Relaxed structures: NiPt

Biaxial strain was applied to NiPt in the (100) plane. Positive strain is tensile. The atoms and the rest of the lattice relaxed, so that the only stress is the imposed one.

NiPt (P4/mmm), spin-polarized, relaxed in PBEsol (our DFT code):
{"group": "P4/mmm", "cell": {"a": 2.679, "c": 3.576}, "sites": [["Ni", "1a", 0, 0, 0], ["Pt", "1d", 0.5, 0.5, 0.5]]}

NiPt (P4/mmm), spin-polarized, relaxed in r2SCAN-L (VASP):
{"group": "P4/mmm", "cell": {"a": 2.723, "c": 3.604}, "sites": [["Ni", "1a", 0, 0, 0], ["Pt", "1d", 0.5, 0.5, 0.5]]}

NiPt (P4/mmm), spin-polarized, relaxed in HSE06 (our DFT code):
{"group": "P4/mmm", "cell": {"a": 2.736, "c": 3.624}, "sites": [["Ni", "1a", 0, 0, 0], ["Pt", "1d", 0.5, 0.5, 0.5]]}

NiPt (P4/mmm), -1.2% biaxial strain in the (100) plane, spin-polarized, relaxed in PBEsol (our DFT code):
{"group": "Pmmm", "cell": {"a": 2.647, "b": 2.71, "c": 3.534}, "sites": [["Ni", "1a", 0, 0, 0], ["Pt", "1h", 0.5, 0.5, 0.5]]}

NiPt (P4/mmm), -1.2% biaxial strain in the (100) plane, spin-polarized, relaxed in LDA (VASP) (doubtful):
{"group": "Pmmm", "cell": {"a": 2.636, "b": 2.703, "c": 3.467}, "sites": [["Ni", "1a", 0, 0, 0], ["Pt", "1h", 0.5, 0.5, 0.5]]}

NiPt (P4/mmm), -1.2% biaxial strain in the (100) plane, spin-polarized, relaxed in r2SCAN (our DFT code):
{"group": "Pmmm", "cell": {"a": 2.674, "b": 2.738, "c": 3.539}, "sites": [["Ni", "1a", 0, 0, 0], ["Pt", "1h", 0.5, 0.5, 0.5]]}

NiPt (P4/mmm), -1.2% biaxial strain in the (100) plane, spin-polarized, relaxed in r2SCAN-L (VASP):
{"group": "Pmmm", "cell": {"a": 2.69, "b": 2.756, "c": 3.56}, "sites": [["Ni", "1a", 0, 0, 0], ["Pt", "1h", 0.5, 0.5, 0.5]]}

NiPt (P4/mmm), -1.2% biaxial strain in the (100) plane, spin-polarized, relaxed in HSE06 (our DFT code):
{"group": "Pmmm", "cell": {"a": 2.703, "b": 2.757, "c": 3.581}, "sites": [["Ni", "1a", 0, 0, 0], ["Pt", "1h", 0.5, 0.5, 0.5]]}

NiPt (P4/mmm), +1.2% biaxial strain in the (100) plane, spin-polarized, relaxed in PBEsol (our DFT code):
{"group": "Pmmm", "cell": {"a": 2.654, "b": 2.711, "c": 3.619}, "sites": [["Ni", "1a", 0, 0, 0], ["Pt", "1h", 0.5, 0.5, 0.5]]}

NiPt (P4/mmm), +1.2% biaxial strain in the (100) plane, spin-polarized, relaxed in LDA (VASP) (doubtful):
{"group": "Pmmm", "cell": {"a": 2.64, "b": 2.7, "c": 3.551}, "sites": [["Ni", "1a", 0, 0, 0], ["Pt", "1h", 0.5, 0.5, 0.5]]}

NiPt (P4/mmm), +1.2% biaxial strain in the (100) plane, spin-polarized, relaxed in r2SCAN (our DFT code):
{"group": "Pmmm", "cell": {"a": 2.68, "b": 2.739, "c": 3.625}, "sites": [["Ni", "1a", 0, 0, 0], ["Pt", "1h", 0.5, 0.5, 0.5]]}

NiPt (P4/mmm), +1.2% biaxial strain in the (100) plane, spin-polarized, relaxed in r2SCAN-L (VASP):
{"group": "Pmmm", "cell": {"a": 2.695, "b": 2.756, "c": 3.647}, "sites": [["Ni", "1a", 0, 0, 0], ["Pt", "1h", 0.5, 0.5, 0.5]]}

NiPt (P4/mmm), +1.2% biaxial strain in the (100) plane, spin-polarized, relaxed in HSE06 (our DFT code):
{"group": "Pmmm", "cell": {"a": 2.718, "b": 2.768, "c": 3.668}, "sites": [["Ni", "1a", 0, 0, 0], ["Pt", "1h", 0.5, 0.5, 0.5]]}

NiPt (P4/mmm), +2.4% biaxial strain in the (100) plane, spin-polarized, relaxed in PBEsol (our DFT code):
{"group": "Pmmm", "cell": {"a": 2.633, "b": 2.744, "c": 3.662}, "sites": [["Ni", "1a", 0, 0, 0], ["Pt", "1h", 0.5, 0.5, 0.5]]}

NiPt (P4/mmm), +2.4% biaxial strain in the (100) plane, spin-polarized, relaxed in LDA (VASP):
{"group": "Pmmm", "cell": {"a": 2.62, "b": 2.732, "c": 3.593}, "sites": [["Ni", "1a", 0, 0, 0], ["Pt", "1h", 0.5, 0.5, 0.5]]}

NiPt (P4/mmm), +2.4% biaxial strain in the (100) plane, spin-polarized, relaxed in r2SCAN (our DFT code):
{"group": "Pmmm", "cell": {"a": 2.658, "b": 2.771, "c": 3.668}, "sites": [["Ni", "1a", 0, 0, 0], ["Pt", "1h", 0.5, 0.5, 0.5]]}

NiPt (P4/mmm), +2.4% biaxial strain in the (100) plane, spin-polarized, relaxed in r2SCAN-L (VASP):
{"group": "Pmmm", "cell": {"a": 2.673, "b": 2.788, "c": 3.69}, "sites": [["Ni", "1a", 0, 0, 0], ["Pt", "1h", 0.5, 0.5, 0.5]]}

NiPt (P4/mmm), +2.4% biaxial strain in the (100) plane, other dimensions held, spin-polarized, relaxed in PBEsol (our DFT code):
{"group": "Pmmm", "cell": {"a": 2.679, "b": 2.744, "c": 3.662}, "sites": [["Ni", "1a", 0, 0, 0], ["Pt", "1h", 0.5, 0.5, 0.5]]}

NiPt (P4/mmm), +2.4% biaxial strain in the (100) plane, other dimensions held, spin-polarized, relaxed in LDA (VASP):
{"group": "Pmmm", "cell": {"a": 2.668, "b": 2.732, "c": 3.593}, "sites": [["Ni", "1a", 0, 0, 0], ["Pt", "1h", 0.5, 0.5, 0.5]]}

NiPt (P4/mmm), +2.4% biaxial strain in the (100) plane, other dimensions held, spin-polarized, relaxed in r2SCAN (our DFT code):
{"group": "Pmmm", "cell": {"a": 2.706, "b": 2.771, "c": 3.668}, "sites": [["Ni", "1a", 0, 0, 0], ["Pt", "1h", 0.5, 0.5, 0.5]]}

NiPt (P4/mmm), +2.4% biaxial strain in the (100) plane, other dimensions held, spin-polarized, relaxed in r2SCAN-L (VASP):
{"group": "Pmmm", "cell": {"a": 2.723, "b": 2.788, "c": 3.69}, "sites": [["Ni", "1a", 0, 0, 0], ["Pt", "1h", 0.5, 0.5, 0.5]]}

NiPt (P4/mmm), +2.4% biaxial strain in the (100) plane, other dimensions held, spin-polarized, relaxed in HSE06 (our DFT code):
{"group": "Pmmm", "cell": {"a": 2.735, "b": 2.801, "c": 3.711}, "sites": [["Ni", "1a", 0, 0, 0], ["Pt", "1h", 0.5, 0.5, 0.5]]}
